Relaxed structures: Co3Ir2Si5

In Co3Ir2Si5, every Co atom was replaced by Ni or Ru. Each began in the structure of Co3Ir2Si5, and the atoms and the lattice relaxed within its symmetry.

Ni3Ir2Si5 (C2/m), unstable to distortion according to a learned potential, relaxed in PBEsol (Quantum ESPRESSO):
{"group": "C2/m", "cell": {"a": 13.374, "b": 3.611, "c": 5.286, "beta": 106.51}, "sites": [["Ir", "4i", 0.1143, 0, 0.8237], ["Ni", "2b", 0, 0.5, 0], ["Ni", "4i", 0.1777, 0.5, 0.5168], ["Si", "2d", 0, 0.5, 0.5], ["Si", "4i", 0.0951, 0, 0.278], ["Si", "4i", 0.2019, 0.5, 0.1082]]}

Ru3Ir2Si5 (C2/m), relaxed in PBEsol (Quantum ESPRESSO):
{"group": "C2/m", "cell": {"a": 13.145, "b": 4.042, "c": 5.095, "beta": 110.16}, "sites": [["Ir", "4i", 0.1147, 0, 0.3748], ["Ru", "2b", 0, 0.5, 0], ["Ru", "4i", 0.1912, 0.5, 0.7985], ["Si", "2d", 0, 0.5, 0.5], ["Si", "4i", 0.0924, 0, 0.8663], ["Si", "4i", 0.2007, 0.5, 0.2813]]}

Ru3Ir2Si5 (C2/m), held on the lattice of Co3Ir2Si5, relaxed in r2SCAN (VASP):
{"group": "C2/m", "cell": {"a": 13.055, "b": 3.611, "c": 5.335, "beta": 108.58}, "sites": [["Ir", "4i", 0.1109, 0, 0.8255], ["Ru", "2b", 0, 0.5, 0], ["Ru", "4i", 0.183, 0.5, 0.546], ["Si", "2d", 0, 0.5, 0.5], ["Si", "4i", 0.0995, 0, 0.2828], ["Si", "4i", 0.2021, 0.5, 0.1111]]}

Ru3Ir2Si5 (C2/m), held on the lattice of Co3Ir2Si5, relaxed in PBEsol (Quantum ESPRESSO):
{"group": "C2/m", "cell": {"a": 13.084, "b": 3.612, "c": 5.302, "beta": 109.39}, "sites": [["Ir", "4i", 0.1106, 0, 0.8258], ["Ru", "2b", 0, 0.5, 0], ["Ru", "4i", 0.1841, 0.5, 0.5514], ["Si", "2d", 0, 0.5, 0.5], ["Si", "4i", 0.0993, 0, 0.2849], ["Si", "4i", 0.2023, 0.5, 0.1135]]}
